Relaxed structures: TiCrN2

The amount of Mo in TiCrN2 was varied, by putting it in place of one Cr atom in cells of 32 and 16 atoms. In each cell the atoms and the lattice relaxed.

Mo substituting for Cr in TiCrN2 (P4/mmm), 12.5% Mo, spin-polarized, relaxed in PBEsol (VASP):
32
Lattice="5.887 0.0003 4.1541 0 5.8873 4.1545 -0.0003 -5.887 4.1541" pbc="T T T"
Ti 1.479 -1.479 2.091
N 0 0 2.129
Ti 1.479 1.479 2.091
Cr 0.001 -2.976 4.146
N 1.475 -1.475 4.146
Cr 0 -0.001 4.147
Cr 2.976 -0.001 4.146
N 1.474 1.473 4.147
Cr 0.003 2.968 4.147
N 0 -2.944 6.223
N 2.943 -2.943 6.225
Ti 1.479 -1.479 6.2
Ti 4.407 -1.479 6.245
N 0 0 6.166
N 2.943 0 6.223
Ti 1.479 1.479 6.201
Ti 4.407 1.48 6.249
N 0 2.944 6.224
N 2.943 2.944 6.224
Mo 5.878 -5.878 8.301
N 4.368 -4.368 8.302
Cr 2.943 -2.944 8.302
N 1.508 -1.509 8.301
N 4.414 -1.474 8.301
Cr 2.918 -0.003 8.301
N 1.516 1.513 8.301
N 4.414 1.473 8.301
Cr 2.945 2.942 8.303
N 4.375 4.371 8.301
Ti 4.407 -1.479 10.355
N 2.943 0.001 10.378
Ti 4.407 1.48 10.357

Mo substituting for Cr in TiCrN2 (P4/mmm), 25% Mo, spin-polarized, relaxed in PBEsol (VASP):
16
Lattice="2.9469 2.9463 4.1703 -2.9538 2.9538 -4.1708 -2.9463 -2.9469 4.1703" pbc="T T T"
Ti -1.489 1.481 -2.081
Mo -0.071 0.063 0.013
N -4.381 1.492 0.013
N -1.564 1.555 0.012
Cr -0.001 2.877 0.012
N -1.5 4.372 0.013
Ti -1.484 -1.471 2.098
N -2.961 0.006 2.097
N -0.014 0.005 2.147
Ti -1.489 1.48 2.106
Ti 1.463 1.476 2.098
N -0.015 2.953 2.097
Cr -0.02 0.012 4.183
N -1.483 1.475 4.183
Cr 0.062 2.939 4.182
N -0.013 0.005 6.219
